Tetragonal Pt2MoAl from first principles

This crystal was built from Pt2CuAl (P4/mmm) by replacing Cu by Mo.

Structure relaxed by PBEsol in the program Quantum ESPRESSO. Relaxed separately: the machine-learned potential PET-OMat-S and PBE (VASP).

Computing times, on virtual CPUs of a shared server
Method | k-points | One run
PBEsol (Quantum ESPRESSO) | 10×10×11 | 2.6 min on 2 CPUs
PBE (VASP) | 10×10×11 | not given
PET-OMat-S | n/a | 1.8 s on 1 CPU
One run is the wall time to compute the 4-atom cell from scratch, at fixed geometry with those k-points, plus any analysis of its bands, orbitals and charges, which differs between methods.

A machine-learned potential finds that this structure, once disturbed, distorts and gains at least 150 meV per atom. The density of states is a broadened average over interpolated bands, and can be 20% or more from the value at the Fermi level itself. The Fermi velocity is from interpolated bands, which at times puts it 10 to 20% too low.

The crystal is tetragonal (P4/mmm). Its primitive cell in extended XYZ format, in Å:
4
Lattice="0 2.7064 -2.7064 0 2.7064 2.7064 4.0311 0 0" pbc="T T T"
Al 0 0 0
Mo 0 2.706 0
Pt 2.016 1.353 1.353
Pt 2.016 1.353 -1.353

At 0 K, PET-OMat-S finds it unstable, with imaginary vibration in a supercell of 32 atoms (down to 52i cm⁻¹).

Formation energy (eV/atom): PBEsol gives −0.367, PET-OMat-S gives −0.353, PBE gives −0.365
Volume per atom (Å³): PBEsol gives 14.76, PET-OMat-S gives 15.26, PBE gives 15.25
Bulk modulus (GPa): PET-OMat-S gives 217
Density of states at E_F (states/eV per atom): PBEsol gives 0.75, PBE gives 0.78
Mean Fermi velocity (10⁵ m/s): PBEsol gives 3.4, PBE gives 3.3

It has no band gap in PBEsol, and the states at the Fermi level are mainly Mo d and Pt d. The force field EAM has no result, as it relaxes the crystal to another structure.